Relaxed structures: TaNO

In TaNO, one Ta atom in 8 was replaced by Cr, Co or La. All runs used one cell of 24 atoms, in which the atoms and the lattice relaxed.

Cr substituting for Ta in TaNO (P21/c), 1 in 8, spin-polarized, relaxed in HSE06:
24
Lattice="-4.0822 0.0011 -5.0401 4.9446 4.9851 -0.0062 4.958 -4.9985 -0.0149" pbc="T T T"
N 1.121 -1.214 -4.944
N 1.138 3.83 -4.895
O 2.846 -3.403 -4.272
O 2.907 1.592 -4.296
Ta -0.356 -2.271 -3.957
Ta -0.339 2.761 -3.94
Cr 6.643 0.233 -3.656
Ta 1.629 0.234 -3.609
O -1.628 -0.876 -3.314
O 3.324 -0.882 -3.292
N 5.175 1.227 -2.678
N 0.161 1.288 -2.603
N 5.661 -1.26 -2.451
N 0.661 -1.291 -2.402
O 7.391 0.823 -1.808
O 2.478 0.877 -1.765
Ta 4.199 -0.22 -1.467
Ta -0.801 -0.225 -1.442
Ta 6.174 -2.735 -1.082
Ta 6.201 2.245 -1.114
O 2.95 -1.67 -0.803
O 2.912 3.352 -0.749
N 4.709 -3.815 -0.068
N 4.69 1.254 -0.126

Cr substituting for Ta in TaNO (P21/c), 1 in 8, spin-polarized, relaxed in PBEsol:
24
Lattice="-4.0644 -0.0033 -5.0493 4.9205 4.9738 0.0002 4.9361 -4.9894 -0.019" pbc="T T T"
N 1.143 -1.217 -4.962
N 1.153 3.824 -4.921
O 2.839 -3.404 -4.273
O 2.886 1.593 -4.292
Ta -0.346 -2.268 -3.966
Ta -0.338 2.75 -3.947
Cr 6.568 0.192 -3.659
Ta 1.613 0.232 -3.614
O -1.625 -0.868 -3.329
O 3.317 -0.877 -3.302
N 5.138 1.212 -2.679
N 0.139 1.292 -2.597
N 5.676 -1.254 -2.47
N 0.678 -1.286 -2.419
O 7.362 0.83 -1.785
O 2.465 0.865 -1.761
Ta -0.797 -0.219 -1.45
Ta 4.185 -0.224 -1.465
Ta 6.143 -2.743 -1.074
Ta 6.157 2.235 -1.116
O 2.939 -1.669 -0.808
O 2.899 3.343 -0.751
N 4.67 -3.814 -0.063
N 4.644 1.246 -0.115

Cr substituting for Ta in TaNO (P21/c), 1 in 8, spin-polarized, relaxed in r2SCAN:
24
Lattice="-4.0904 -0.0044 -5.0682 4.942 4.989 0.0094 4.9606 -5.0076 -0.0144" pbc="T T T"
N 1.126 -1.222 -4.968
N 1.134 3.837 -4.928
O 2.854 -3.42 -4.288
O 2.895 1.592 -4.3
Ta -0.356 -2.283 -3.975
Ta -0.352 2.751 -3.955
Cr 6.601 0.177 -3.671
Ta 1.625 0.226 -3.622
O -1.633 -0.88 -3.335
O 3.327 -0.888 -3.305
N 5.159 1.221 -2.675
N 0.153 1.294 -2.61
N 5.676 -1.265 -2.461
N 0.667 -1.291 -2.415
O 7.398 0.834 -1.776
O 2.474 0.87 -1.763
Ta -0.811 -0.217 -1.458
Ta 4.196 -0.219 -1.46
Ta 6.177 -2.752 -1.068
Ta 6.196 2.238 -1.114
O 2.949 -1.669 -0.804
O 2.909 3.357 -0.745
N 4.699 -3.82 -0.071
N 4.682 1.252 -0.114

Co substituting for Ta in TaNO (P21/c), 1 in 8, relaxed in HSE06:
24
Lattice="-4.0981 -0.0273 -5.0244 4.9889 4.9677 0.0019 4.981 -4.9606 -0.0461" pbc="T T T"
N 1.124 -1.228 -4.959
N 1.103 3.838 -4.889
O 2.892 -3.375 -4.316
O 2.933 1.581 -4.298
Ta -0.362 -2.266 -3.961
Ta -0.367 2.726 -3.929
Ta 1.641 0.231 -3.608
Co 6.676 0.164 -3.509
O -1.621 -0.908 -3.315
O 3.344 -0.868 -3.304
N 5.227 1.204 -2.687
N 0.17 1.293 -2.566
N 5.717 -1.23 -2.499
N 0.677 -1.29 -2.422
O 7.452 0.843 -1.823
O 2.515 0.871 -1.789
Ta -0.804 -0.241 -1.465
Ta 4.241 -0.205 -1.489
Ta 6.257 -2.736 -1.061
Ta 6.267 2.247 -1.129
O 2.987 -1.679 -0.829
O 2.926 3.343 -0.765
N 4.731 -3.842 -0.07
N 4.735 1.285 -0.141

Co substituting for Ta in TaNO (P21/c), 1 in 8, relaxed in PBEsol:
24
Lattice="-4.0816 -0.0248 -5.0178 4.9691 4.98 -0.0008 4.9576 -4.9691 -0.0407" pbc="T T T"
N 1.139 -1.226 -4.956
N 1.127 3.815 -4.881
O 2.884 -3.382 -4.309
O 2.915 1.595 -4.279
Ta -0.355 -2.267 -3.956
Ta -0.363 2.731 -3.932
Ta 1.625 0.238 -3.603
Co 6.635 0.169 -3.546
O -1.619 -0.885 -3.317
O 3.326 -0.863 -3.305
N 5.193 1.204 -2.678
N 0.15 1.301 -2.557
N 5.708 -1.226 -2.508
N 0.679 -1.291 -2.42
O 2.498 0.867 -1.782
O 7.429 0.856 -1.799
Ta 4.221 -0.207 -1.484
Ta -0.791 -0.229 -1.443
Ta 6.213 -2.739 -1.058
Ta 6.229 2.253 -1.118
O 2.969 -1.677 -0.826
O 2.92 3.352 -0.772
N 4.689 1.279 -0.138
N 4.717 -3.836 -0.043

Co substituting for Ta in TaNO (P21/c), 1 in 8, relaxed in r2SCAN:
24
Lattice="-4.1022 -0.0268 -5.0393 4.9873 4.9899 0.0067 4.9784 -4.9817 -0.0394" pbc="T T T"
N 1.128 -1.231 -4.968
N 1.113 3.821 -4.898
O 2.893 -3.394 -4.327
O 2.925 1.591 -4.296
Ta -0.365 -2.274 -3.97
Ta -0.369 2.733 -3.941
Ta 1.638 0.231 -3.616
Co 6.656 0.164 -3.547
O -1.629 -0.901 -3.323
O 3.339 -0.873 -3.31
N 5.21 1.213 -2.681
N 0.164 1.298 -2.574
N 5.714 -1.236 -2.5
N 0.673 -1.296 -2.424
O 2.51 0.872 -1.787
O 7.459 0.859 -1.804
Ta -0.8 -0.232 -1.452
Ta 4.234 -0.206 -1.483
Ta 6.247 -2.748 -1.059
Ta 6.262 2.257 -1.122
O 2.977 -1.674 -0.823
O 2.927 3.362 -0.764
N 4.731 -3.837 -0.061
N 4.724 1.281 -0.137

La substituting for Ta in TaNO (P21/c), 1 in 8, relaxed in HSE06:
24
Lattice="-4.4912 -0.0115 -5.5443 5.1541 4.9411 0.2366 5.2188 -5.0057 0.1603" pbc="T T T"
N 0.449 3.148 -5.291
N 0.953 -1.26 -5.041
O 3.015 -3.197 -4.77
O 2.777 1.598 -4.541
Ta -0.61 -2.563 -4.373
Ta 4.447 -2.423 -3.766
La 7.015 -0.113 -3.608
Ta 1.597 0.128 -3.609
O -1.271 -1.001 -3.457
O 3.345 -0.829 -3.357
N 0.168 1.248 -2.802
N 5.205 1.439 -2.486
N 5.44 -1.357 -2.204
N 0.929 -1.071 -2.141
O 2.785 -3.711 -1.975
O 2.533 1.108 -1.923
Ta -0.854 -0.299 -1.548
Ta 4.146 -0.043 -1.539
Ta 6.385 -2.644 -0.977
O 7.838 -1.248 -0.913
Ta 6.535 2.29 -0.93
O 2.93 -1.403 -0.531
N 4.956 -3.823 -0.045
N 5.151 0.16 0.141

La substituting for Ta in TaNO (P21/c), 1 in 8, relaxed in PBEsol:
24
Lattice="-4.4965 -0.0088 -5.5512 5.1437 4.9205 0.2479 5.2137 -4.9906 0.172" pbc="T T T"
N 0.426 3.128 -5.291
N 0.936 -1.248 -5.048
O 2.987 -3.191 -4.767
O 2.762 1.591 -4.543
Ta -0.613 -2.559 -4.371
Ta 4.419 -2.431 -3.744
La 6.997 -0.132 -3.594
Ta 1.589 0.135 -3.597
O -1.27 -0.987 -3.457
O 3.333 -0.827 -3.354
N 0.162 1.248 -2.776
N 5.212 1.437 -2.473
N 5.429 -1.348 -2.197
N 0.935 -1.073 -2.14
O 2.804 -3.703 -1.973
O 2.54 1.123 -1.933
Ta -0.851 -0.301 -1.543
Ta 4.125 -0.046 -1.521
Ta 6.368 -2.637 -0.962
O 7.813 -1.245 -0.896
Ta 6.507 2.252 -0.918
O 2.915 -1.381 -0.521
N 4.949 -3.827 -0.021
N 5.14 0.174 0.16

La substituting for Ta in TaNO (P21/c), 1 in 8, relaxed in r2SCAN:
24
Lattice="-4.5109 -0.0105 -5.5685 5.1616 4.9473 0.2489 5.2274 -5.0132 0.1735" pbc="T T T"
N 0.428 3.144 -5.307
N 0.944 -1.273 -5.042
O 3.008 -3.206 -4.78
O 2.77 1.601 -4.552
Ta -0.62 -2.58 -4.375
Ta 4.435 -2.435 -3.759
La 7.027 -0.13 -3.61
Ta 1.595 0.131 -3.62
O -1.278 -1.01 -3.46
O 3.346 -0.827 -3.36
N 0.164 1.248 -2.811
N 5.213 1.443 -2.48
N 5.44 -1.36 -2.192
N 0.931 -1.069 -2.145
O 2.799 -3.7 -1.984
O 2.539 1.123 -1.928
Ta -0.859 -0.299 -1.55
Ta 4.143 -0.043 -1.524
Ta 6.391 -2.647 -0.966
O 7.836 -1.235 -0.888
Ta 6.54 2.296 -0.924
O 2.922 -1.384 -0.521
N 4.961 -3.837 -0.035
N 5.157 0.159 0.156
